Relaxed structures: InGa4PSb4

Films of InGa4PSb4 with (010) faces were cut to different thicknesses. Each has the bulk's composition, and bare surfaces. Indices refer to the conventional cell of the ordered crystal (Cm). The in-plane lattice was held at the bulk's, and all atoms relaxed.

The (010) surface of InGa4PSb4 (Cm), 4.3 Å film, relaxed in PBEsol (VASP):
20
Lattice="21.4787 -0.0004 0 -0.0217 6.0372 0 0 0 15.1448" pbc="T T F"
Sb 4.253 1.709 6.087
Sb 8.59 1.694 6.057
Sb 21.441 1.931 6.082
Sb 17.106 1.688 6.291
P 13.009 1.71 6.595
Ga 6.434 2.743 7.148
Ga 2.167 2.909 7.163
Ga 19.268 2.801 7.322
In 10.841 2.75 7.376
Ga 14.943 2.701 7.423
Ga 4.193 5.719 7.722
In 0.091 5.768 7.769
Ga 8.517 5.82 7.823
Ga 17.162 5.762 7.997
Ga 12.896 5.928 7.982
P 2.259 4.729 8.55
Sb 6.355 4.707 8.854
Sb 14.981 4.728 9.058
Sb 19.318 4.713 9.088
Sb 10.691 4.95 9.062

The (010) surface of InGa4PSb4 (Cm), 6.4 Å film, relaxed in PBEsol (VASP):
30
Lattice="21.4787 -0.0004 0 -0.0217 6.0372 0 0 0 17.2896" pbc="T T F"
Sb 0.058 1.651 6.12
Sb 8.551 1.363 6.156
Sb 17.106 1.426 6.201
Sb 4.184 1.43 6.286
P 13.035 1.478 6.482
Ga 6.414 2.686 6.937
Ga 14.936 2.732 6.944
In 10.886 2.772 6.853
Ga 19.273 2.769 6.893
Ga 2.153 2.948 7.039
Ga 4.142 0.141 8.645
In 0.19 0.28 8.645
Ga 8.515 0.33 8.645
Ga 17.132 0.303 8.645
Ga 12.964 0.503 8.645
P 2.21 4.69 8.645
Sb 6.377 4.701 8.645
Sb 19.264 4.744 8.645
Sb 14.955 4.759 8.645
Sb 10.776 4.949 8.645
Ga 14.936 2.732 10.346
Ga 2.153 2.948 10.251
Ga 6.414 2.686 10.352
In 10.886 2.772 10.437
Ga 19.273 2.769 10.397
P 13.035 1.478 10.808
Sb 4.184 1.43 11.004
Sb 8.551 1.363 11.133
Sb 17.106 1.426 11.088
Sb 0.058 1.651 11.17

The (010) surface of InGa4PSb4 (Cm), 8.6 Å film, relaxed in PBEsol (VASP):
40
Lattice="21.4787 -0.0004 0 -0.0217 6.0372 0 0 0 19.4344" pbc="T T F"
Sb 8.559 1.384 6.078
Sb 0.066 1.705 6.075
Sb 17.079 1.418 6.189
Sb 4.172 1.469 6.237
P 13.04 1.43 6.553
Ga 6.424 2.628 6.984
In 10.891 2.687 6.979
Ga 19.26 2.667 6.997
Ga 14.926 2.669 7.078
Ga 2.152 2.898 7.169
In 0.167 0.14 8.448
Ga 4.176 0.047 8.494
Ga 17.143 0.133 8.527
Ga 8.525 0.174 8.455
Ga 12.957 0.375 8.658
Sb 6.382 4.628 8.68
Sb 19.27 4.635 8.729
P 2.231 4.668 8.722
Sb 10.777 4.861 8.698
Sb 14.948 4.66 8.772
Sb 4.22 1.642 10.663
Sb 8.541 1.616 10.705
P 12.981 1.649 10.712
Sb 0.049 1.843 10.736
Sb 17.132 1.609 10.755
Ga 2.207 3.394 10.777
Ga 14.904 3.065 10.94
Ga 6.393 3.152 10.908
In 10.896 3.158 10.987
Ga 19.253 3.193 10.979
Ga 12.88 5.916 12.265
Ga 17.153 5.646 12.45
Ga 4.176 5.688 12.357
Ga 8.51 5.686 12.437
In 0.141 5.706 12.456
P 2.29 4.449 12.881
Sb 6.328 4.437 13.246
Sb 14.901 4.487 13.198
Sb 19.288 4.402 13.356
Sb 10.795 4.723 13.359
